Relaxed structures: Pd6SiGe2

Biaxial strain was applied to Pd6SiGe2 in the (0001) plane. Positive strain is tensile. The atoms and the rest of the lattice relaxed, so that the only stress is the imposed one.

Pd6SiGe2 (P3), +0.8% biaxial strain in the (0001) plane, relaxed in PBE (Quantum ESPRESSO):
{"group": "P3", "cell": {"a": 6.737, "c": 3.483}, "sites": [["Ge", "1a", 0, 0, 0.4995], ["Ge", "1c", "2/3", "1/3", 0.0037], ["Pd", "3d", 0.0321, 0.6206, 0.4995], ["Pd", "3d", 0.274, 0.0064, 0.9995], ["Si", "1b", "1/3", "2/3", 0.9998]]}

Pd6SiGe2 (P3), +1.6% biaxial strain in the (0001) plane, relaxed in PBE (Quantum ESPRESSO):
{"group": "P3", "cell": {"a": 6.79, "c": 3.43}, "sites": [["Ge", "1a", 0, 0, 0.4996], ["Ge", "1c", "2/3", "1/3", 0.0031], ["Pd", "3d", 0.0314, 0.6221, 0.4996], ["Pd", "3d", 0.2764, 0.007, 0.9996], ["Si", "1b", "1/3", "2/3", 0.9998]]}

Pd6SiGe2 (P3), +2.4% biaxial strain in the (0001) plane, relaxed in PBE (Quantum ESPRESSO):
{"group": "P3", "cell": {"a": 6.844, "c": 3.379}, "sites": [["Ge", "1a", 0, 0, 0.4995], ["Ge", "1c", "2/3", "1/3", 0.0036], ["Pd", "3d", 0.0315, 0.6238, 0.4995], ["Pd", "3d", 0.2788, 0.0078, 0.9995], ["Si", "1b", "1/3", "2/3", 0.9998]]}

Pd6SiGe2 (P3), +2.4% biaxial strain in the (0001) plane, other dimensions held, relaxed in PBE (Quantum ESPRESSO):
{"group": "P3", "cell": {"a": 6.844, "c": 3.535}, "sites": [["Ge", "1a", 0, 0, 0.4439], ["Ge", "1c", "2/3", "1/3", 0.4454], ["Pd", "3d", 0.0748, 0.6662, 0.4444], ["Pd", "3d", 0.3329, 0.0546, 0.9444], ["Si", "1b", "1/3", "2/3", 0.9444]]}
